Relaxed structures: SnGeO4

In SnGeO4, every Sn atom was replaced by Si, Ti or Zr. Each began in the structure of SnGeO4, and the atoms and the lattice relaxed within its symmetry.

SnGeO4 (Pmn21), relaxed in PBE (VASP):
{"group": "Pmn2_1", "cell": {"a": 3.093, "b": 9.34, "c": 4.634}, "sites": [["Ge", "2a", 0, 0.1143, 0.9985], ["O", "2a", 0, 0.262, 0.7128], ["O", "2a", 0, 0.4675, 0.3046], ["O", "2a", 0, 0.7942, 0.6785], ["O", "2a", 0, 0.9761, 0.3027], ["Sn", "2a", 0, 0.6364, 0.0031]]}

SiGeO4 (Pmn21), relaxed in PBE (VASP):
{"group": "Pmn2_1", "cell": {"a": 2.8, "b": 8.749, "c": 4.349}, "sites": [["Ge", "2a", 0, 0.133, 0.0003], ["O", "2a", 0, 0.2901, 0.6826], ["O", "2a", 0, 0.4744, 0.3045], ["O", "2a", 0, 0.7673, 0.7068], ["O", "2a", 0, 0.9678, 0.3062], ["Si", "2a", 0, 0.6178, 0.9997]]}

TiGeO4 (Pmn21), relaxed in PBE (VASP):
{"group": "Pmn2_1", "cell": {"a": 2.935, "b": 9.15, "c": 4.572}, "sites": [["Ge", "2a", 0, 0.1205, 0.9966], ["O", "2a", 0, 0.2712, 0.7033], ["O", "2a", 0, 0.4682, 0.3071], ["O", "2a", 0, 0.7841, 0.6892], ["O", "2a", 0, 0.9763, 0.3099], ["Ti", "2a", 0, 0.6306, 0.9939]]}

ZrGeO4 (Pmn21), relaxed in PBE (VASP):
{"group": "Pmn2_1", "cell": {"a": 3.122, "b": 9.409, "c": 4.667}, "sites": [["Ge", "2a", 0, 0.1124, 0.9957], ["O", "2a", 0, 0.2585, 0.7174], ["O", "2a", 0, 0.4659, 0.3063], ["O", "2a", 0, 0.7954, 0.6784], ["O", "2a", 0, 0.979, 0.3024], ["Zr", "2a", 0, 0.6385, 0.9998]]}

TiGeO4 (Pmn21), held on the lattice of SnGeO4, relaxed in PBE (VASP):
{"group": "Pmn2_1", "cell": {"a": 3.093, "b": 9.34, "c": 4.633}, "sites": [["Ge", "2a", 0, 0.1193, 0.9886], ["O", "2a", 0, 0.2684, 0.7079], ["O", "2a", 0, 0.4595, 0.3258], ["O", "2a", 0, 0.7866, 0.6893], ["O", "2a", 0, 0.9768, 0.306], ["Ti", "2a", 0, 0.637, 0.9824]]}
